Relaxed structures: WRu3Si2

In WRu3Si2, a fraction x of the Si atoms was replaced by Ge. Every composition used one cell of 12 atoms with 4 of these sites, and the atoms and the lattice relaxed.

W2Ru6Si3Ge (I4mm), relaxed in PBEsol (Quantum ESPRESSO):
{"group": "I4mm", "cell": {"a": 4.064, "c": 19.141}, "sites": [["Ge", "2a", 0, 0, 0.1715], ["Ru", "4b", 0, 0.5, 0.096], ["Ru", "4b", 0, 0.5, 0.2518], ["Ru", "4b", 0, 0.5, 0.4024], ["Si", "2a", 0, 0, 0.3297], ["Si", "2a", 0, 0, 0.6705], ["Si", "2a", 0, 0, 0.8294], ["W", "2a", 0, 0, 0.4995], ["W", "2a", 0, 0, 0.999]]}

WRu3SiGe (I4/mmm), relaxed in PBEsol (Quantum ESPRESSO):
{"group": "I4/mmm", "cell": {"a": 4.089, "c": 19.195}, "sites": [["Ge", "4e", 0, 0, 0.171], ["Ru", "4d", 0, 0.5, 0.25], ["Ru", "8g", 0, 0.5, 0.0956], ["Si", "4e", 0, 0, 0.3301], ["W", "2a", 0, 0, 0], ["W", "2b", 0, 0, 0.5]]}

W2Ru6SiGe3 (I4mm), relaxed in PBEsol (Quantum ESPRESSO):
{"group": "I4mm", "cell": {"a": 4.108, "c": 19.291}, "sites": [["Ge", "2a", 0, 0, 0.1704], ["Ge", "2a", 0, 0, 0.3298], ["Ge", "2a", 0, 0, 0.6707], ["Ru", "4b", 0, 0.5, 0.0935], ["Ru", "4b", 0, 0.5, 0.2521], ["Ru", "4b", 0, 0.5, 0.4046], ["Si", "2a", 0, 0, 0.8304], ["W", "2a", 0, 0, 0.4994], ["W", "2a", 0, 0, 0.999]]}

WRu3Ge2 (P4/mmm), relaxed in r2SCAN (VASP):
{"group": "P4/mmm", "cell": {"a": 2.933, "c": 9.721}, "sites": [["Ge", "2g", 0, 0, 0.3399], ["Ru", "1d", 0.5, 0.5, 0.5], ["Ru", "2h", 0.5, 0.5, 0.1878], ["W", "1a", 0, 0, 0]]}

WRu3Ge2 (P4/mmm), relaxed in PBEsol (Quantum ESPRESSO):
{"group": "P4/mmm", "cell": {"a": 2.919, "c": 9.678}, "sites": [["Ge", "2g", 0, 0, 0.34], ["Ru", "1d", 0.5, 0.5, 0.5], ["Ru", "2h", 0.5, 0.5, 0.1871], ["W", "1a", 0, 0, 0]]}
